Crystal record: Ti4FePb2 (I4/mcm)

The starting structure is that of Ti4MnBi2 (I4/mcm), with Mn replaced by Fe, and Bi replaced by Pb.

VASP relaxed the atoms and the lattice in PBE, with PBE PAW potentials (Ti_pv, Fe_pv, Pb_d), a 520 eV cutoff, Gaussian smearing of 0.1 eV and 6×6×2 k-points along the computed cell's own vectors. The spins are collinear and spin–orbit coupling is left out, so no moment has an orbital part. An atom's moment is the part within a sphere round it, so the atoms' moments needn't add up to the cell's. In a test, a search of spin orders like the one below ended with antiparallel spins for three in four known antiferromagnets, and with parallel ones for seven in eight ferromagnets.

Computing times, on virtual CPUs of a shared Intel Xeon server
Method | k-points | Work | Runs | Total CPU time
PBE (VASP) | 6×6×2 | 1 cell of 28 atoms, relaxed | 8 | 19 h
A total includes any relaxation, mostly from another method's geometry, and further runs for band edges, spin states, other properties or references, whose cells and meshes can differ.

The PBE formation energy is against the pure elements, each relaxed by the same method, and has no fitted corrections. In a test on known compounds, such values lay typically 0.05 eV per atom from measured enthalpies, and over 0.18 in one case of ten. It doesn't show whether the crystal is stable against other compounds.

Net spin moment of the 28-atom cell: PBE gives 0.00 μB
Formation energy: PBE gives −0.151 eV/atom
Volume: PBE gives 19.82 Å³ per atom

In PBE the state given has antiparallel spins that cancel, and no gap or one of under 0.1 eV. Its spins started with sizes of 3 μB on Fe. The cell was doubled to hold this order. The crystal was first relaxed from a start with parallel spins, and two other patterns of signs were then tried at that geometry. The lower lay 3 meV per atom of Fe below the first state, so it was relaxed in its turn and is the one given. The first had parallel spins, with a net moment of 3.27 μB for this cell. So small a difference leaves the true order open. The relaxation kept the symmetry of the atoms and their starting spins. Any distortions of under 0.02 Å were then averaged out.

The crystal is tetragonal (I4/mcm). Its 28-atom cell in JSON:
{"lattice_angstrom": [[0.0, 0.0, 4.9456], [5.2967, -5.2967, 2.4728], [10.5933, 10.5933, 0.0]], "species": ["Ti", "Ti", "Ti", "Ti", "Ti", "Ti", "Ti", "Ti", "Ti", "Ti", "Ti", "Ti", "Ti", "Ti", "Ti", "Ti", "Fe", "Fe", "Fe", "Fe", "Pb", "Pb", "Pb", "Pb", "Pb", "Pb", "Pb", "Pb"], "fractional": [[0.1333, 0.7334, 0.4438], [0.3667, 0.2666, 0.0562], [0.9438, 0.1124, 0.3667], [0.1333, 0.7334, 0.0562], [0.9438, 0.1124, 0.1333], [0.5562, 0.8876, 0.1333], [0.3667, 0.2666, 0.4438], [0.5562, 0.8876, 0.3667], [0.6333, 0.7334, 0.9438], [0.8667, 0.2666, 0.5562], [0.4438, 0.1124, 0.8667], [0.6333, 0.7334, 0.5562], [0.4438, 0.1124, 0.6333], [0.0562, 0.8876, 0.6333], [0.8667, 0.2666, 0.9438], [0.0562, 0.8876, 0.8667], [0.75, 0.0, 0.0], [0.25, 0.0, 0.0], [0.25, 0.0, 0.5], [0.75, 0.0, 0.5], [0.3909, 0.2182, 0.25], [0.75, 0.5, 0.3909], [0.1091, 0.7818, 0.25], [0.75, 0.5, 0.1091], [0.8909, 0.2182, 0.75], [0.25, 0.5, 0.8909], [0.6091, 0.7818, 0.75], [0.25, 0.5, 0.6091]]}

Spin moments in μB, in the same order of atoms:
PBE: −0.15 0.15 −0.13 0.15 0.13 0.13 −0.15 −0.13 0.15 −0.15 0.13 −0.15 −0.13 −0.13 0.15 0.13 0.21 0.21 −0.21 −0.21 0.00 0.01 0.00 −0.01 0.00 −0.01 0.00 0.01